Computed properties of Zr3InB4 (Pmmm)

Zr3InB4 was modelled from Sc3InB4 (Pmmm) by replacing Sc by Zr.

r2SCAN: meta-GGA DFT (our DFT code), gave the structure
HSE06: hybrid DFT (our DFT code), relaxed for itself
PBEsol: plane-wave DFT (our DFT code), relaxed for itself

Computing times, on virtual CPUs of a shared AMD EPYC server
Method | k-points | One run
r2SCAN (our DFT code) | 13×12×5 | 68 s on 1 CPU
PBEsol (our DFT code) | 13×12×5 | 46 s on 1 CPU
r2SCAN+SOC (our DFT code) | 13×12×5 | 68 s on 2 CPUs
OFR2 (VASP) | 13×12×5 | not given
HSE06 (our DFT code) | 11×10×4 | 39 s on 6 CPUs
One run is the wall time to compute the 8-atom cell from scratch, at fixed geometry with those k-points, plus any analysis of its bands, orbitals and charges, which differs between methods.

The resistivity is only the part that phonons cause in a perfect, ordered crystal, by the Boltzmann equation with harmonic phonons and no thermal expansion. In tests, half of 74 compounds measured 1.1 to 2 times r2SCAN's value, or 1.2 to 2.1 times PBEsol's, in part from their defects. A quarter measured more, carbides often several times as much, and a few about a third less than was computed. The mean over directions is the inverse of the mean conductivity, and is near a polycrystal's value. HSE06 tends to make a metal's bands too wide and its moments too large, so a GGA is often nearer to measurement. The density of states is a broadened average over interpolated bands, and can be 20% or more from the value at the Fermi level itself.

The crystal is orthorhombic (Pmmm). Its primitive cell in POSCAR format:
Zr3InB4
1.0
3.1761 0 0
0 3.5385 0
0 0 9.3771
B Zr In
4 3 1
Direct
0 0.5 0.1921
0 0.5 0.8079
0.5 0.5 0.1037
0.5 0.5 0.8963
0 0 0
0.5 0 0.2911
0.5 0 0.7089
0 0.5 0.5

At 0 K, r2SCAN finds no imaginary vibration in a supercell of 256 atoms.

Property | r2SCAN | HSE06 | PBEsol
Formation energy (eV/atom) | −0.809 | −0.831 | −0.814
Volume per atom (Å³) | 13.17 | 13.02 | 12.84
Resistivity from phonons at 300 K (mean over directions), in μΩ cm | 31.5 | n/a | 27.7
Bulk modulus (GPa) | n/a | 157 | 162
Density of states at E_F (states/eV per atom) | 0.31 | 0.26 | 0.32

It has no band gap in r2SCAN, and the states at the Fermi level are mainly Zr d. It has none in HSE06 either.